Relaxed structures: Sc2In2Al3N7

In Sc2In2Al3N7, every N atom was replaced by As or Sb. Each began in the structure of Sc2In2Al3N7, and the atoms and the lattice relaxed within its symmetry.

Sc2In2Al3As7 (Cm), relaxed in PBEsol (VASP):
{"group": "Cm", "cell": {"a": 12.063, "b": 5.45, "c": 8.629, "beta": 98.3}, "sites": [["Al", "2a", 0.0698, 0.5, 0.72], ["Al", "2a", 0.3531, 0.5, 0.5581], ["Al", "2a", 0.4958, 0.5, 0.0009], ["As", "2a", 0.0009, 0.5, 0.9888], ["As", "2a", 0.0541, 0, 0.7209], ["As", "2a", 0.1434, 0.5, 0.4509], ["As", "2a", 0.2024, 0, 0.1463], ["As", "2a", 0.2898, 0.5, 0.8403], ["As", "2a", 0.3691, 0, 0.566], ["As", "2a", 0.4391, 0.5, 0.2891], ["In", "2a", 0.2205, 0.5, 0.1436], ["In", "2a", 0.2786, 0, 0.8501], ["Sc", "2a", 0.1494, 0, 0.4489], ["Sc", "2a", 0.434, 0, 0.276]]}

Sc2In2Al3Sb7 (Cm), relaxed in PBEsol (VASP):
{"group": "Cm", "cell": {"a": 13.048, "b": 5.836, "c": 9.302, "beta": 99.16}, "sites": [["Al", "2a", 0.0733, 0.5, 0.7228], ["Al", "2a", 0.348, 0.5, 0.5563], ["Al", "2a", 0.4949, 0.5, 0.0007], ["In", "2a", 0.225, 0.5, 0.1407], ["In", "2a", 0.279, 0, 0.852], ["Sb", "2a", 0.0561, 0, 0.7174], ["Sb", "2a", 0.1395, 0.5, 0.4403], ["Sb", "2a", 0.2001, 0, 0.1509], ["Sb", "2a", 0.2888, 0.5, 0.8395], ["Sb", "2a", 0.3735, 0, 0.5668], ["Sb", "2a", 0.4411, 0.5, 0.2963], ["Sb", "2a", 0.4995, 0, 0.9916], ["Sc", "2a", 0.1547, 0, 0.4531], ["Sc", "2a", 0.4265, 0, 0.2714]]}
